ScV2N2 (Immm)

ScV2N2 was built from ScTi2N2 (Immm) by replacing Ti by V.

Our DFT code relaxed the cell in r2SCAN, with our DFT code's soft PAW datasets, plane waves to 500 eV, Gaussian smearing of 0.1 eV. A copy was also relaxed with PBEsol (our DFT code).

Computing times, on virtual CPUs of a shared AMD EPYC server
Method | k-points | One run
r2SCAN (our DFT code) | 12×12×12 | 60 s on 1 CPU
PBEsol (our DFT code) | 12×12×12 | 45 s on 1 CPU
r2SCAN-L (VASP) | 12×12×12 | not given
rSCAN (VASP) | 12×12×12 | not given
HSE06 (our DFT code) | 10×10×10 | 81 s on 6 CPUs
PBEsol+DMFT (w2dynamics) | 12×12×12 | not given
One run is the wall time to compute the 5-atom cell from scratch, at fixed geometry with those k-points, plus any analysis of its bands, orbitals and charges, which differs between methods. DMFT's k-points and times are for primitive cells, which can have fewer atoms, and one run covers its bands and all the iterations of its loop.

The plasma energy is the unscreened one, from the bands' slopes on the Fermi surface, which was sampled on a fine grid of its own, and not on the k-mesh. It is not the plasmon's energy, which is shifted by transitions between bands. Among metals that have been measured, Drude fits to optical data mostly come within 10% of such values for simple and noble metals. They are up to about 40% lower for transition metals and their compounds, and lower still for strongly correlated ones. The mean over directions is a root mean square. The resistivity is only the part that phonons cause in a perfect, ordered crystal, by the Boltzmann equation with harmonic phonons and no thermal expansion. In tests, half of 74 compounds measured 1.1 to 2 times r2SCAN's value, or 1.2 to 2.1 times PBEsol's, in part from their defects. A quarter measured more, carbides often several times as much, and a few about a third less than was computed. The mean over directions is the inverse of the mean conductivity, and is near a polycrystal's value.

The crystal is orthorhombic, Immm (No. 71), with a = 3.011 Å, b = 3.886 Å, c = 9.729 Å. Its sites are N 4j (1/2, 0, 0.165); Sc 2a (0, 0, 0); V 4i (0, 0, 0.304).

Formation energy (eV/atom): r2SCAN gives −1.400, PBEsol gives −1.408
Volume per atom (Å³): r2SCAN gives 11.38, PBEsol gives 11.17
Resistivity from phonons at 300 K (mean over directions), in μΩ cm: r2SCAN gives 24.0, PBEsol gives 21.0
Drude plasma energy (mean over directions), in eV: r2SCAN gives 4.03, PBEsol gives 4.09

It has no band gap in r2SCAN, and the states at the Fermi level are mainly V d. It has none in HSE06 either. Dynamical mean-field theory (PBEsol+DMFT in w2dynamics; U = 5.8 eV and J = 0.64 eV on V d; a static U of 6 eV on N p) describes the paramagnet at 600 K. Such results depend on U and J, and some true Mott insulators stay metals. The paramagnet is a Fermi liquid. It has a mass enhancement of 1.3 and no large unscreened d moment.

At 0 K, r2SCAN finds no imaginary vibration in a supercell of 320 atoms.